Relaxed structures: Lu2O3

The outermost plane of O on both faces of a (0001) film of Lu2O3 was replaced by S or Se. The film has 10 atoms in its cell. They relaxed, at the in-plane lattice that an earlier step gave it.

A (0001) film of Lu2O3, about 12 Å thick, relaxed in PBE (VASP):
10
Lattice="3.5645 0 0 -1.7822 3.0869 0 0 0 22.8432" pbc="T T F"
O 0 2.058 6.443
Lu 1.782 1.029 7.09
O 0 0 8.542
Lu 0 2.058 9.983
O 1.782 1.029 10.58
O 0 2.058 12.263
Lu 1.782 1.029 12.861
O 0 0 14.301
Lu 0 2.058 15.753
O 1.782 1.029 16.4

A (0001) film of Lu2O3, about 12 Å thick, with S for the outermost O, relaxed in PBE (VASP):
10
Lattice="3.5645 0 0 -1.7822 3.0869 0 0 0 22.9523" pbc="T T F"
S 0 2.058 5.713
Lu 1.782 1.029 7.146
O 0 0 8.583
Lu 0 2.058 10.037
O 1.782 1.029 10.632
O 0 2.058 12.32
Lu 1.782 1.029 12.916
O 0 0 14.37
Lu 0 2.058 15.807
S 1.782 1.029 17.239

A (0001) film of Lu2O3, about 12 Å thick, with Se for the outermost O, relaxed in PBE (VASP):
10
Lattice="3.5645 0 0 -1.7822 3.0869 0 0 0 22.9523" pbc="T T F"
Se 0 2.058 5.529
Lu 1.782 1.029 7.159
O 0 0 8.578
Lu 0 2.058 10.036
O 1.782 1.029 10.63
O 0 2.058 12.322
Lu 1.782 1.029 12.917
O 0 0 14.374
Lu 0 2.058 15.794
Se 1.782 1.029 17.423
